Relaxed structures: Zr3CN2

In Zr3CN2, one C atom in 4 was replaced by B, Si or P. All runs used one cell of 24 atoms, in which the atoms and the lattice relaxed.

Zr3CN2 (P-1), relaxed in PBE:
{"group": "P-1", "cell": {"a": 3.276, "b": 5.683, "c": 8.664, "alpha": 109.04, "beta": 100.88, "gamma": 90.03}, "sites": [["C", "2i", 0.3341, 0.5, 0.6682], ["N", "1c", 0, 0.5, 0], ["N", "1d", 0.5, 0, 0], ["N", "2i", 0.1645, 0.9974, 0.3293], ["Zr", "2i", 0.0843, 0.2528, 0.1686], ["Zr", "2i", 0.2496, 0.7477, 0.4997], ["Zr", "2i", 0.4166, 0.2531, 0.8328]]}

Zr3CN2 (P-1), relaxed in r2SCAN:
{"group": "P-1", "cell": {"a": 3.272, "b": 5.677, "c": 8.653, "alpha": 109.05, "beta": 100.89, "gamma": 90.02}, "sites": [["C", "2i", 0.3342, 0.5001, 0.6685], ["N", "1c", 0, 0.5, 0], ["N", "1d", 0.5, 0, 0], ["N", "2i", 0.1643, 0.997, 0.3289], ["Zr", "2i", 0.0844, 0.253, 0.1688], ["Zr", "2i", 0.2496, 0.7473, 0.4996], ["Zr", "2i", 0.4164, 0.2533, 0.8327]]}

B substituting for C in Zr3CN2 (P-1), 1 in 4, relaxed in PBE:
24
Lattice="-1.898 3.2874 5.375 1.8992 3.2892 -5.3757 -8.5335 1.6426 0.0033" pbc="T T T"
Zr -2.847 3.289 -4.018
Zr -5.683 4.92 -4.032
C -4.754 3.288 -2.686
N 0.941 3.28 -2.686
C -1.872 4.927 -2.688
Zr -6.616 3.285 -1.356
Zr -0.958 3.286 -1.362
Zr -3.784 1.658 -1.336
Zr -3.781 4.917 -1.337
Zr -6.633 6.576 -1.342
N -5.721 1.644 -0.014
N -0.005 1.642 -0.012
N -2.79 3.286 0.024
N -5.721 4.931 -0.014
N -0.023 4.934 -0.008
N -2.805 6.577 0.026
Zr -4.728 3.286 1.337
Zr -7.582 4.942 1.345
Zr -1.906 1.642 1.364
Zr -1.911 4.936 1.365
B -6.649 3.287 2.69
N -0.959 3.297 2.69
C -3.773 4.937 2.687
Zr -2.863 3.29 4.013

B substituting for C in Zr3CN2 (P-1), 1 in 4, relaxed in r2SCAN:
24
Lattice="-1.896 3.2834 5.3694 1.8976 3.2857 -5.3702 -8.5242 1.6402 0.0037" pbc="T T T"
Zr -2.844 3.286 -4.012
Zr -5.672 4.916 -4.025
C -4.751 3.284 -2.683
N 0.939 3.275 -2.683
C -1.866 4.921 -2.685
Zr -6.606 3.281 -1.355
Zr -0.958 3.283 -1.36
Zr -3.782 1.654 -1.338
Zr -3.779 4.913 -1.339
Zr -6.62 6.568 -1.343
N -5.718 1.641 -0.015
N -0.006 1.641 -0.014
N -2.781 3.281 0.027
N -5.717 4.925 -0.016
N -0.025 4.929 -0.008
N -2.798 6.569 0.029
Zr -4.726 3.283 1.338
Zr -7.571 4.933 1.346
Zr -1.906 1.64 1.363
Zr -1.911 4.93 1.363
B -6.643 3.283 2.687
N -0.96 3.294 2.687
C -3.765 4.932 2.684
Zr -2.862 3.286 4.009

Si substituting for C in Zr3CN2 (P-1), 1 in 4, relaxed in PBE:
24
Lattice="-1.9212 3.325 5.4274 1.9203 3.3226 -5.4262 -8.6252 1.6631 0.0068" pbc="T T T"
Zr -2.881 3.325 -4.056
Zr -5.8 4.901 -4.134
C -4.804 3.324 -2.711
N 0.94 3.305 -2.707
C -1.882 4.973 -2.717
Zr -6.682 3.322 -1.361
Zr -0.96 3.313 -1.388
Zr -3.768 1.753 -1.282
Zr -3.766 4.892 -1.288
Zr -6.816 6.654 -1.291
N -5.787 1.663 -0.013
N -0.014 1.655 -0.03
N -2.78 3.318 0.04
N -5.788 4.986 -0.012
N -0.065 4.992 -0.019
N -2.827 6.655 0.044
Zr -4.677 3.321 1.297
Zr -7.723 5.075 1.298
Zr -1.917 1.651 1.389
Zr -1.931 4.997 1.392
Si -6.705 3.325 2.722
N -0.988 3.345 2.725
C -3.815 4.997 2.711
Zr -2.903 3.335 4.044

Si substituting for C in Zr3CN2 (P-1), 1 in 4, relaxed in r2SCAN:
24
Lattice="-1.9185 3.3205 5.4217 1.918 3.3184 -5.4206 -8.6133 1.6605 0.007" pbc="T T T"
Zr -5.787 4.897 -4.124
Zr -2.876 3.321 -4.049
C -4.8 3.319 -2.709
N 0.936 3.299 -2.704
C -1.875 4.966 -2.714
Zr -6.671 3.318 -1.36
Zr -0.961 3.309 -1.387
Zr -3.767 1.749 -1.286
Zr -3.764 4.887 -1.29
Zr -6.798 6.645 -1.292
N -5.784 1.66 -0.014
N -0.016 1.653 -0.033
N -2.773 3.314 0.042
N -5.785 4.98 -0.014
N -0.063 4.985 -0.019
N -2.817 6.646 0.048
Zr -4.676 3.316 1.298
Zr -7.707 5.066 1.302
Zr -1.917 1.649 1.387
Zr -1.931 4.99 1.392
Si -6.695 3.321 2.719
N -0.989 3.342 2.723
C -3.805 4.991 2.708
Zr -2.9 3.33 4.039

P substituting for C in Zr3CN2 (P-1), 1 in 4, relaxed in PBE:
24
Lattice="-1.9182 3.3214 5.4106 1.9143 3.3167 -5.4091 -8.6123 1.6647 0.0045" pbc="T T T"
Zr -5.794 4.89 -4.113
Zr -2.875 3.323 -4.047
C -4.797 3.321 -2.702
N 0.946 3.308 -2.701
C -1.891 4.971 -2.711
Zr -6.681 3.319 -1.356
Zr -0.959 3.314 -1.379
Zr -3.762 1.753 -1.293
Zr -3.763 4.888 -1.295
Zr -6.819 6.649 -1.291
N -5.777 1.664 -0.013
N -0.009 1.654 -0.018
N -2.791 3.314 0.035
N -5.779 4.981 -0.013
N -0.061 4.985 -0.016
N -2.832 6.646 0.032
Zr -4.67 3.318 1.306
Zr -7.709 5.076 1.299
Zr -1.916 1.656 1.378
Zr -1.924 4.984 1.38
P -6.704 3.323 2.713
N -0.976 3.332 2.717
C -3.816 4.987 2.702
Zr -2.893 3.325 4.038

P substituting for C in Zr3CN2 (P-1), 1 in 4, relaxed in r2SCAN:
24
Lattice="-1.9149 3.317 5.404 1.9115 3.3131 -5.4027 -8.6006 1.6619 0.0037" pbc="T T T"
Zr -5.782 4.883 -4.105
Zr -2.871 3.319 -4.041
C -4.793 3.317 -2.7
N 0.944 3.303 -2.697
C -1.885 4.965 -2.709
Zr -6.67 3.315 -1.356
Zr -0.96 3.31 -1.379
Zr -3.76 1.752 -1.296
Zr -3.759 4.88 -1.298
Zr -6.805 6.641 -1.29
N -5.772 1.661 -0.016
N -0.011 1.652 -0.019
N -2.785 3.31 0.036
N -5.775 4.974 -0.016
N -0.059 4.979 -0.016
N -2.823 6.638 0.034
Zr -4.666 3.313 1.304
Zr -7.697 5.07 1.301
Zr -1.916 1.653 1.377
Zr -1.922 4.978 1.379
P -6.694 3.319 2.709
N -0.976 3.328 2.714
C -3.806 4.981 2.699
Zr -2.889 3.321 4.031
